Relaxed structures: Pd2Se3S

The amount of Bi in Pd2Se3S was varied, by putting it in place of one Se atom (site 3 of 3) in cells of 24 and 12 atoms. In each cell the atoms and the lattice relaxed.

Pd2Se3S (P21), relaxed in rVV10:
{"group": "P2_1", "cell": {"a": 5.849, "b": 7.558, "c": 5.946, "beta": 90.3}, "sites": [["Pd", "2a", 0.2469, 0.498, 0.0055], ["Pd", "2a", 0.26, 0.9967, 0.5028], ["S", "2a", 0.3581, 0.4176, 0.3822], ["Se", "2a", 0.137, 0.5911, 0.6136], ["Se", "2a", 0.1454, 0.1, 0.8851], ["Se", "2a", 0.3652, 0.8967, 0.117]]}

Bi substituting for Se (site 3 of 3) in Pd2Se3S (P21), 8.33% Bi, relaxed in rVV10:
24
Lattice="-6.2777 0.0413 -6.3586 6.2952 0.0012 -6.3751 6.3167 -6.2743 0.0234" pbc="T T T"
Se 5.413 -5.57 -10.204
S 2.24 -3.757 -10.229
Pd 4.693 -3.072 -9.561
Pd 7.953 -6.228 -9.529
Se 0.929 -2.428 -8.891
S -2.224 -0.652 -8.923
S 4.072 -0.651 -8.869
Se 3.888 -3.963 -7.217
Se 0.882 -5.55 -7.056
Se 7.179 -5.551 -7.064
Pd 10.995 -6.194 -6.41
Pd 7.988 -3.167 -6.35
Pd -1.56 -0.006 -6.395
Pd 1.588 -3.132 -6.301
Se 2.301 -0.683 -5.662
Se -0.795 -2.358 -5.587
Bi 5.456 -2.415 -5.617
Se -3.985 -0.667 -5.644
Se 5.409 -5.586 -3.793
S 2.271 -3.795 -3.807
Pd 7.949 -6.25 -3.16
Pd 4.661 -3.139 -3.09
Se 0.942 -2.465 -2.487
Se 4.085 -3.778 -0.655

Bi substituting for Se (site 3 of 3) in Pd2Se3S (P21), 16.7% Bi, relaxed in rVV10:
12
Lattice="-6.1512 0.0393 -0.032 -0.0412 0.0078 -7.0418 0.0642 -6.0473 0.0481" pbc="T T T"
Pd -1.526 -5.926 -6.955
Se -3.911 -0.645 -6.353
Bi -0.811 -2.337 -6.128
Se -0.829 -5.406 -4.14
S -3.939 -3.679 -4.118
Pd -4.538 -5.994 -3.482
Pd -1.602 -3.005 -3.475
S -2.278 -0.664 -2.932
Se -5.279 -2.343 -2.825
Se -2.212 -3.708 -0.928
Se -5.292 -5.342 -0.691
Pd -4.488 -3 -0.079
